Relaxed structures: MgYPd4SnPb

Hydrostatic pressure was applied to MgYPd4SnPb. The atoms and the lattice relaxed at each pressure.

MgYPd4SnPb (C2/m), at 5 GPa, relaxed in r2SCAN (VASP):
{"group": "C2/m", "cell": {"a": 15.499, "b": 4.629, "c": 8.068, "beta": 99.68}, "sites": [["Mg", "2b", 0, 0.5, 0], ["Mg", "2c", 0, 0, 0.5], ["Pb", "4i", 0.1229, 0, 0.8734], ["Pd", "4i", 0.0537, 0.5, 0.6774], ["Pd", "4i", 0.0616, 0, 0.1977], ["Pd", "4i", 0.1719, 0.5, 0.0686], ["Pd", "4i", 0.1811, 0, 0.5514], ["Sn", "4i", 0.1244, 0.5, 0.3788], ["Y", "4i", 0.2482, 0.5, 0.7549]]}

MgYPd4SnPb (C2/m), at 5 GPa, relaxed in PBEsol (VASP):
{"group": "C2/m", "cell": {"a": 15.34, "b": 4.6, "c": 8.016, "beta": 99.7}, "sites": [["Mg", "2b", 0, 0.5, 0], ["Mg", "2c", 0, 0, 0.5], ["Pb", "4i", 0.123, 0.5, 0.3738], ["Pd", "4i", 0.0541, 0, 0.1777], ["Pd", "4i", 0.0623, 0.5, 0.6976], ["Pd", "4i", 0.1746, 0, 0.5691], ["Pd", "4i", 0.1822, 0.5, 0.0525], ["Sn", "4i", 0.1249, 0, 0.8785], ["Y", "4i", 0.2478, 0, 0.254]]}

MgYPd4SnPb (C2/m), at 10 GPa, relaxed in r2SCAN (VASP):
{"group": "C2/m", "cell": {"a": 15.31, "b": 4.581, "c": 7.978, "beta": 99.75}, "sites": [["Mg", "2b", 0, 0.5, 0], ["Mg", "2c", 0, 0, 0.5], ["Pb", "4i", 0.1234, 0, 0.8734], ["Pd", "4i", 0.0542, 0.5, 0.6784], ["Pd", "4i", 0.0609, 0, 0.1957], ["Pd", "4i", 0.1729, 0.5, 0.068], ["Pd", "4i", 0.1811, 0, 0.552], ["Sn", "4i", 0.1243, 0.5, 0.3783], ["Y", "4i", 0.2483, 0.5, 0.7544]]}

MgYPd4SnPb (C2/m), at 10 GPa, relaxed in PBEsol (VASP):
{"group": "C2/m", "cell": {"a": 15.164, "b": 4.553, "c": 7.929, "beta": 99.75}, "sites": [["Mg", "2b", 0, 0.5, 0], ["Mg", "2c", 0, 0, 0.5], ["Pb", "4i", 0.1235, 0.5, 0.3738], ["Pd", "4i", 0.0545, 0, 0.1785], ["Pd", "4i", 0.0616, 0.5, 0.6958], ["Pd", "4i", 0.1753, 0, 0.5683], ["Pd", "4i", 0.182, 0.5, 0.053], ["Sn", "4i", 0.1248, 0, 0.878], ["Y", "4i", 0.248, 0, 0.2536]]}

MgYPd4SnPb (C2/m), at 20 GPa, relaxed in r2SCAN (VASP):
{"group": "C2/m", "cell": {"a": 15.012, "b": 4.504, "c": 7.835, "beta": 99.81}, "sites": [["Mg", "2b", 0, 0.5, 0], ["Mg", "2c", 0, 0, 0.5], ["Pb", "4i", 0.124, 0, 0.8735], ["Pd", "4i", 0.0546, 0.5, 0.6795], ["Pd", "4i", 0.0602, 0, 0.1937], ["Pd", "4i", 0.1743, 0.5, 0.0673], ["Pd", "4i", 0.1812, 0, 0.5529], ["Sn", "4i", 0.1243, 0.5, 0.3778], ["Y", "4i", 0.2484, 0.5, 0.7539]]}

MgYPd4SnPb (C2/m), at 20 GPa, relaxed in PBEsol (VASP):
{"group": "C2/m", "cell": {"a": 14.885, "b": 4.477, "c": 7.79, "beta": 99.8}, "sites": [["Mg", "2b", 0, 0.5, 0], ["Mg", "2c", 0, 0, 0.5], ["Pb", "4i", 0.124, 0.5, 0.3738], ["Pd", "4i", 0.0549, 0, 0.1796], ["Pd", "4i", 0.0608, 0.5, 0.6938], ["Pd", "4i", 0.1762, 0, 0.5675], ["Pd", "4i", 0.1819, 0.5, 0.0537], ["Sn", "4i", 0.1248, 0, 0.8775], ["Y", "4i", 0.2482, 0, 0.2532]]}
